Relaxed structures: SnGe

In SnGe, every Sn atom was replaced by Si, Ti or Ta. Each began in the structure of SnGe, and the atoms and the lattice relaxed within its symmetry.

SnGe (P-6m2), relaxed in PBEsol (VASP):
{"group": "P-6m2", "cell": {"a": 4.306, "c": 7.105}, "sites": [["Ge", "2i", "2/3", "1/3", 0.1743], ["Sn", "2h", "1/3", "2/3", 0.3005]]}

TiGe (P-6m2), held on the lattice of SnGe, spin-polarized, relaxed in PBEsol (VASP):
{"group": "P-6m2", "cell": {"a": 4.306, "c": 7.105}, "sites": [["Ge", "2i", "2/3", "1/3", 0.1779], ["Ti", "2h", "1/3", "2/3", 0.2926]]}
